Relaxed structures: PbHfO3

The crystal structure of PbHfO3 was changed from Pm-3m to I4/m, P4mm or Pmmm. The composition was held, and the atoms and the lattice relaxed within each structure's symmetry.

PbHfO3 (Pm-3m), started as Pm-3m, unstable to distortion according to a learned potential, relaxed in PBEsol (Quantum ESPRESSO):
{"group": "Pm-3m", "cell": {"a": 4.117}, "sites": [["Hf", "1b", 0.5, 0.5, 0.5], ["O", "3c", 0, 0.5, 0.5], ["Pb", "1a", 0, 0, 0]]}

PbHfO3 (I4/m), relaxed in PBEsol (Quantum ESPRESSO):
{"group": "I4/m", "cell": {"a": 13.022, "c": 3.944}, "sites": [["Hf", "8h", 0.0314, 0.6463, 0], ["O", "8h", 0.0244, 0.6016, 0.5], ["O", "8h", 0.0553, 0.2342, 0], ["O", "8h", 0.1669, 0.7119, 0], ["Pb", "8h", 0.1489, 0.1745, 0.5]]}

PbHfO3 (P4mm), unstable to distortion according to a learned potential, relaxed in PBEsol (Quantum ESPRESSO):
{"group": "P4mm", "cell": {"a": 4.107, "c": 4.185}, "sites": [["Hf", "1b", 0.5, 0.5, 0.5537], ["O", "1b", 0.5, 0.5, 0.0291], ["O", "2c", 0, 0.5, 0.4918], ["Pb", "1a", 0, 0, 0.1238]]}
